Crystal record: Mn6PtNi5 (P2/m)

The starting structure is that of NiMn (P4/mmm), with 1/6 of the Ni replaced by Pt in one ordered arrangement.

PBE: plane-wave DFT (VASP), gave the structure
PET-OMat-S: machine-learned potential, relaxed for itself

Computing times, on virtual CPUs of a shared server
Method | k-points | One run
PBE (VASP) | 5×11×4 | 3.3 min on 12 CPUs
PET-OMat-S | n/a | under 1 s on 1 CPU
One run is the wall time to compute the 12-atom cell from scratch, at fixed geometry with those k-points, plus any analysis of its bands, orbitals and charges, which differs between methods.

The density of states is a broadened average over interpolated bands, and can be 20% or more from the value at the Fermi level itself. The formation energy's elemental references include antiferromagnetic fcc Mn. The spins were started parallel, and another order may lie lower.

The crystal is monoclinic, P2/m (No. 10), with a = 6.802 Å, b = 2.898 Å, c = 8.467 Å, β = 111.4°. Its sites are Mn 2m (0.333, 0, 0.083), 2m (0.004, 0, 0.762), 2m (0.350, 0, 0.588); Ni 2n (0.663, 1/2, 0.164), 2n (0.325, 1/2, 0.331), 1b (0, 1/2, 0); Pt 1f (0, 1/2, 1/2).

At 0 K, PET-OMat-S finds no imaginary vibration in a supercell of 24 atoms.

Property | PBE | PET-OMat-S
Formation energy (eV/atom) | −0.091 | −0.110
Spin moment per atom (μB) | 2.21 | n/a
Volume per atom (Å³) | 12.95 | 12.84
Bulk modulus (GPa) | n/a | 173
Density of states within 0.4 eV of E_F (states/eV per atom) | 0.67 | n/a

It has no band gap in PBE, and the states at the Fermi level are mainly Ni d and Mn d.